Relaxed structures: LaPd2As2

In LaPd2As2, one Pd atom in 10 was replaced by Ni, Pt or Au. All runs used one cell of 25 atoms, in which the atoms and the lattice relaxed.

Ni substituting for Pd in LaPd2As2 (I4/mmm), 1 in 10, relaxed in PBE (VASP):
{"group": "I-4", "cell": {"a": 9.699, "c": 10.459}, "sites": [["As", "4f", 0, 0.5, 0.1285], ["As", "8g", 0.0938, 0.189, 0.8773], ["As", "8g", 0.0985, 0.1992, 0.6322], ["La", "2d", 0, 0.5, 0.75], ["La", "8g", 0.1002, 0.2009, 0.2497], ["Ni", "2a", 0, 0, 0], ["Pd", "2b", 0, 0, 0.5], ["Pd", "8g", 0.1022, 0.6984, 0.9999], ["Pd", "8g", 0.104, 0.6989, 0.5033]]}

Pt substituting for Pd in LaPd2As2 (I4/mmm), 1 in 10, relaxed in PBE (VASP):
{"group": "I-4", "cell": {"a": 9.749, "c": 10.497}, "sites": [["As", "4f", 0, 0.5, 0.1288], ["As", "8g", 0.0986, 0.1992, 0.6307], ["As", "8g", 0.1008, 0.2005, 0.8737], ["La", "2d", 0, 0.5, 0.75], ["La", "8g", 0.0994, 0.1998, 0.2486], ["Pd", "2b", 0, 0, 0.5], ["Pd", "8g", 0.0999, 0.7012, 0.4987], ["Pd", "8g", 0.1013, 0.6972, 0.9987], ["Pt", "2a", 0, 0, 0]]}

Au substituting for Pd in LaPd2As2 (I4/mmm), 1 in 10, relaxed in PBE (VASP):
{"group": "I-4", "cell": {"a": 9.71, "c": 10.674}, "sites": [["As", "4f", 0, 0.5, 0.1305], ["As", "8g", 0.0978, 0.2008, 0.627], ["As", "8g", 0.1033, 0.2066, 0.8665], ["Au", "2a", 0, 0, 0], ["La", "2d", 0, 0.5, 0.75], ["La", "8g", 0.0997, 0.1999, 0.2509], ["Pd", "2b", 0, 0, 0.5], ["Pd", "8g", 0.0997, 0.6987, 0.0005], ["Pd", "8g", 0.1003, 0.7007, 0.4947]]}
